Orthorhombic Mo2VSi3 from first principles

Mo2VSi3 was built from Mo2GeSi3 (Amm2; itself made from MoSi2 by substitution) by replacing Ge by V.

r2SCAN: meta-GGA DFT (our DFT code), gave the structure
HSE06: hybrid DFT (our DFT code), relaxed for itself
PBEsol: plane-wave DFT (our DFT code), relaxed for itself
RPA@r2SCAN: random-phase approximation (VASP), at the r2SCAN geometry

Computing times, on virtual CPUs of a shared AMD EPYC server
Method | k-points | One run
r2SCAN (our DFT code) | 8×9×9 | 68 s on 1 CPU
PBEsol (our DFT code) | 8×9×9 | 44 s on 1 CPU
r2SCAN+SOC (our DFT code) | 8×9×9 | 1.9 min on 1 CPU
MS1 (VASP) | 8×9×9 | not given
HSE06 (our DFT code) | 7×7×7 | 91 s on 2 CPUs
RPA@r2SCAN (VASP) | n/a | not given
One run is the wall time to compute the 6-atom cell from scratch, at fixed geometry with those k-points, plus any analysis of its bands, orbitals and charges, which differs between methods. The RPA's time for a cell covers about twenty starts of its program, on the primitive cell and several k-meshes, which count as one run.

r2SCAN: This metal's phonons change too much with the k-mesh or smearing to give. The RPA's numerical error is about 5 meV per atom in a crystal with a clear gap and 15 in one without, or at times three times that, so it doesn't resolve smaller differences. HSE06 tends to make a metal's bands too wide and its moments too large, so a GGA is often nearer to measurement. The density of states is a broadened average over interpolated bands, and can be 20% or more from the value at the Fermi level itself.

data_Mo2VSi3
_symmetry_space_group_name_H-M 'Amm2'
_symmetry_Int_Tables_number 38
_cell_length_a 4.491
_cell_length_b 4.537
_cell_length_c 8.066
_cell_angle_alpha 90
_cell_angle_beta 90
_cell_angle_gamma 90
loop_
_atom_site_label
_atom_site_fract_x
_atom_site_fract_y
_atom_site_fract_z
Si1 0 0 0.3326
Si2 0 0 0.6657
Si3 0.5 0 0.1633
V1 0.5 0 0.8382
Mo1 0 0 0.9984
Mo2 0.5 0 0.5019

At 0 K, PBEsol finds it unstable, with imaginary vibration at the zone centre (down to 30i cm⁻¹).

Property | r2SCAN | HSE06 | PBEsol | RPA@r2SCAN
Formation energy (eV/atom) | −0.239 | −0.297 | −0.329 | −0.202
Volume per atom (Å³) | 13.70 | 13.55 | 13.56 | n/a
Density of states at E_F (states/eV per atom) | 0.51 | 0.36 | 0.62 | n/a

It has no band gap in r2SCAN, and the states at the Fermi level are mainly V d and Mo d. It has none in HSE06 either.